Relaxed structures: Au3InSbBi

One point defect at a time was put into Au3InSbBi: Sb vacancy; Bi vacancy. The perfect cell has 24 atoms. Its lattice was held, and the atoms relaxed.

Au3InSbBi (P21/m), relaxed in PBEsol:
{"group": "P2_1/m", "cell": {"a": 7.402, "b": 4.089, "c": 8.85, "beta": 91.73}, "sites": [["Au", "2e", 0.0307, 0.25, 0.2689], ["Au", "2e", 0.1062, 0.25, 0.941], ["Au", "2e", 0.4202, 0.75, 0.5914], ["Bi", "2e", 0.3152, 0.75, 0.2637], ["In", "2e", 0.1589, 0.25, 0.5758], ["Sb", "2e", 0.3437, 0.75, 0.8975]]}

A neutral Sb vacancy in Au3InSbBi (P21/m), 24-atom cell, relaxed in PBEsol:
23
Lattice="-7.4016 4.0886 -0.0209 7.4016 4.0886 0.0209 0.2916 -4.0886 -8.845" pbc="T T T"
Au -0.479 -3.097 -8.355
Au -0.479 1.053 -8.355
Sb -2.247 -1.022 -8.038
Bi -4.901 1.239 -6.657
Bi 2.501 0.805 -6.636
Au 0.197 -1.022 -6.454
Au -0.135 3.066 -6.443
Au -3.009 3.066 -5.386
Au 4.114 3.066 -5.388
In -1.239 0.905 -4.983
In 6.163 1.139 -4.962
In 1.36 3.066 -4.04
In 1.387 -1.022 -3.827
Au -4.041 0.996 -3.607
Au 3.36 1.048 -3.586
Au 0.023 1.027 -2.489
Au 0.023 5.106 -2.489
Bi -2.118 3.066 -2.386
Bi 5.524 3.066 -1.3
Sb 2.66 1.066 -0.926
Sb 2.66 5.067 -0.926
Au 0.835 3.066 -0.608
Au 0.993 7.155 -0.308

A neutral Bi vacancy in Au3InSbBi (P21/m), 24-atom cell, relaxed in PBEsol:
23
Lattice="-7.4016 4.0886 -0.0209 7.4016 4.0886 0.0209 0.2916 -4.0886 -8.845" pbc="T T T"
Au -0.491 -3.053 -8.367
Au -0.491 1.009 -8.367
Sb -2.28 -1.022 -8.227
Sb -2.287 3.066 -7.956
Bi -5.081 0.975 -6.617
Bi 2.32 1.07 -6.596
Au 0.103 -1.022 -6.319
Au 0.155 3.066 -6.326
Au 4.434 3.066 -5.581
Au -3.129 3.066 -5.265
In -1.185 1.074 -4.799
In -1.185 5.059 -4.799
In -5.815 3.066 -3.93
Au -4.035 0.846 -3.714
Au 3.367 1.198 -3.693
In 1.217 3.066 -3.665
Au 0.114 0.856 -2.332
Au 0.114 5.277 -2.332
Bi 5.282 3.066 -2.24
Sb 2.691 1.033 -0.955
Sb 2.691 5.1 -0.955
Au 0.88 3.066 -0.476
Au 0.964 7.155 -0.293
